Relaxed structures: PtPdSi2

In strained PtPdSi2, one Si atom in 16 (site 1 of 2) was replaced by Ge, As or In. All runs used one cell of 32 atoms, in which the atoms and the lattice normal to the strained plane relaxed.

Ge substituting for Si (site 1 of 2) in PtPdSi2 (P21/m), under -3% of biaxial strain in the (010) plane (on the ordered crystal's own axes), 1 in 16, relaxed in PBEsol:
32
Lattice="-5.7876 -5.3761 0 -5.8101 5.3764 0 -0.0113 5.3763 -7.402" pbc="T T T"
Pd -7.655 2.7 -6.477
Ge -5.259 3.602 -6.477
Pt -6.94 5.421 -6.477
Pt -1.125 5.4 -6.477
Si -9.24 6.314 -6.477
Si -3.459 6.303 -6.477
Pd -7.638 8.097 -6.477
Si -5.297 9.01 -6.477
Pt -4.69 -0.023 -4.634
Si -6.335 1.729 -4.627
Pd -3.962 2.648 -4.561
Pd -9.795 2.674 -4.627
Si -8.175 4.443 -4.632
Si -2.381 4.444 -4.623
Pt -4.697 5.368 -4.598
Si -6.345 7.124 -4.623
Si -5.27 -1.737 -2.781
Pt -6.908 0.025 -2.778
Si -9.222 0.933 -2.771
Si -3.424 0.933 -2.78
Pd -7.607 2.715 -2.798
Pd -1.808 2.714 -2.753
Si -5.281 3.639 -2.77
Pt -6.919 5.401 -2.774
Pd -3.951 -2.728 -0.99
Pt -4.685 -0.008 -0.954
Si -6.323 -3.648 -0.924
Si -8.164 -0.933 -0.92
Si -2.37 -0.933 -0.928
Pt -10.488 -0.023 -0.918
Si -6.333 1.748 -0.928
Pd -3.996 2.674 -0.924

As substituting for Si (site 1 of 2) in PtPdSi2 (P21/m), under -3% of biaxial strain in the (010) plane (on the ordered crystal's own axes), 1 in 16, relaxed in PBEsol:
32
Lattice="-5.7876 -5.3761 0 -5.8101 5.3764 0 -0.0113 5.3763 -7.4295" pbc="T T T"
Pd -7.672 2.697 -6.501
As -5.272 3.585 -6.501
Pt -6.939 5.415 -6.501
Pt -1.121 5.405 -6.501
Si -9.235 6.315 -6.501
Si -3.462 6.296 -6.501
Pd -7.632 8.091 -6.501
Si -5.299 9.009 -6.501
Pt -4.687 -0.02 -4.656
Si -6.343 1.717 -4.639
Pd -9.799 2.674 -4.65
Si -8.18 4.448 -4.646
Si -2.371 4.44 -4.642
Pt -4.693 5.37 -4.608
Si -6.347 7.133 -4.629
Pd -3.951 2.644 -4.539
Si -5.268 -1.734 -2.799
Pt -6.91 0.029 -2.788
Si -9.226 0.937 -2.784
Si -3.427 0.937 -2.788
Pd -7.601 2.72 -2.827
Si -5.28 3.643 -2.773
Pt -6.922 5.405 -2.784
Pd -1.803 2.72 -2.745
Pd -3.939 -2.732 -1.033
Pt -4.681 -0.006 -0.964
Si -6.331 -3.659 -0.933
Si -8.168 -0.928 -0.926
Si -2.36 -0.937 -0.93
Pt -10.486 -0.02 -0.916
Si -6.336 1.757 -0.943
Pd -4 2.674 -0.922

In substituting for Si (site 1 of 2) in PtPdSi2 (P21/m), under -3% of biaxial strain in the (010) plane (on the ordered crystal's own axes), 1 in 16, relaxed in PBEsol:
32
Lattice="-5.7876 -5.3761 0 -5.8101 5.3764 0 -0.0113 5.3763 -7.4629" pbc="T T T"
Pd -7.694 2.686 -6.53
In -5.177 3.573 -6.53
Pt -1.149 5.392 -6.53
Pt -6.996 5.476 -6.53
Si -9.27 6.324 -6.53
Si -3.497 6.298 -6.53
Pd -7.665 8.12 -6.53
Si -5.301 9.02 -6.53
Pt -4.695 -0.034 -4.679
Si -6.336 1.718 -4.671
Pd -9.808 2.686 -4.668
Si -8.162 4.439 -4.681
Si -6.366 7.126 -4.659
Si -2.387 4.441 -4.65
Pt -4.689 5.402 -4.591
Pd -3.92 2.617 -4.479
Pd -7.583 2.716 -2.851
Si -5.267 -1.729 -2.808
Pt -6.905 0.025 -2.803
Si -9.2 0.913 -2.79
Si -3.401 0.913 -2.807
Si -5.278 3.648 -2.79
Pt -6.916 5.401 -2.794
Pd -1.784 2.716 -2.747
Pd -3.908 -2.759 -1.118
Pt -4.678 0.025 -1.006
Si -6.325 -3.658 -0.926
Si -8.151 -0.937 -0.916
Si -2.376 -0.935 -0.948
Pt -10.494 -0.033 -0.919
Si -6.355 1.749 -0.938
Pd -4.01 2.686 -0.929
